Relaxed structures: MnZn3

In MnZn3, the spins of the Mn atoms were started parallel, alternating in sign from one plane of Mn to the next, or absent. The atoms, the lattice and the sizes of the moments relaxed in each state.

MnZn3 (Pm-3m), spins ferromagnetic, relaxed in PBE (Quantum ESPRESSO):
{"group": "Pm-3m", "cell": {"a": 3.805}, "sites": [["Mn", "1a", 0, 0, 0], ["Zn", "3c", 0, 0.5, 0.5]]}

MnZn3 (started in Pm-3m), spins alternating (001) planes, relaxed in PBE (Quantum ESPRESSO):
{"group": "P4/mmm", "cell": {"a": 3.886, "c": 7.313}, "sites": [["Mn", "1a", 0, 0, 0], ["Mn", "1b", 0, 0, 0.5], ["Zn", "1c", 0.5, 0.5, 0], ["Zn", "1d", 0.5, 0.5, 0.5], ["Zn", "4i", 0, 0.5, 0.2501]]}

MnZn3 (started in Pm-3m), spins alternating (110) planes, relaxed in PBE (Quantum ESPRESSO):
{"group": "P4/mmm", "cell": {"a": 3.809, "c": 3.835}, "sites": [["Mn", "1a", 0, 0, 0], ["Zn", "1c", 0.5, 0.5, 0], ["Zn", "2e", 0, 0.5, 0.5]]}

MnZn3 (Pm-3m), spins alternating (111) planes, relaxed in PBE (Quantum ESPRESSO):
{"group": "Pm-3m", "cell": {"a": 3.812}, "sites": [["Mn", "1a", 0, 0, 0], ["Zn", "3c", 0, 0.5, 0.5]]}

MnZn3 (Pm-3m), no spin, relaxed in PBE (Quantum ESPRESSO):
{"group": "Pm-3m", "cell": {"a": 3.738}, "sites": [["Mn", "1a", 0, 0, 0], ["Zn", "3c", 0, 0.5, 0.5]]}
